Nd6Co6As17 (I-43m)

The starting structure is that of Ce6Pd6P17 (I-43m), with Ce replaced by Nd, Pd replaced by Co, and P replaced by As.

VASP relaxed the atoms and the lattice in PBE, with PBE PAW potentials (Co, As, Nd_3), a 520 eV cutoff, Gaussian smearing of 0.1 eV and 4×4×4 k-points along the computed cell's own vectors. The spins are collinear and spin–orbit coupling is left out, so no moment has an orbital part. An atom's moment is the part within a sphere round it, so the atoms' moments needn't add up to the cell's.

Computing times, on virtual CPUs of a shared server
Method | k-points | Work | Runs | Total CPU time
PBE (VASP) | 4×4×4 | 1 cell of 29 atoms, relaxed | 4 | 5.3 h
A total includes any relaxation, mostly from another method's geometry, and further runs for band edges, spin states, other properties or references, whose cells and meshes can differ.

The 4f electrons of Nd are frozen in the core, as in Nd³⁺, so no computed moment includes theirs. By Hund's rules the free ion has 3.27 μB, from spin and orbit together, and a crystal's field can lower that. The PBE formation energy is against the pure elements, each relaxed by the same method, and has no fitted corrections. In a test on known compounds, such values lay typically 0.05 eV per atom from measured enthalpies, and over 0.18 in one case of ten. It doesn't show whether the crystal is stable against other compounds.

The crystal is cubic, I-43m (No. 217), with a = 10.562 Å. These and the sites are of the conventional cell, and the computed one has 29 atoms.

Element | Site | Position | Spin moment in PBE, without the 4f electrons of Nd (μB)
Co | 12d | 0, 1/4, 1/2 | 0.00
As | 24g | 0.0653, 0.3011, 0.3011 | 0.00
As | 8c | 0.3051, 0.3051, 0.3051 | 0.00
As | 2a | 0, 0, 0 | 0.00
Nd | 12e | 0, 0, 0.2938 | 0.00

Property | Method and value
Net spin moment of the 29-atom cell, without the 4f electrons of Nd | PBE gives 0.00 μB
Formation energy | PBE gives −0.614 eV/atom
Volume | PBE gives 20.31 Å³ per atom

In PBE the state given has no atom with a moment of 0.1 μB or more, and no gap or one of under 0.1 eV. Its spins started with sizes of 2.5 μB on Co. The crystal was first relaxed from a start with parallel spins, and two other patterns of signs were then tried at that geometry. Both ended with much the same moments as the first. An order that wasn't tried may lie lower. The relaxation kept the symmetry of the atoms and their starting spins. Any distortions of under 0.02 Å were then averaged out.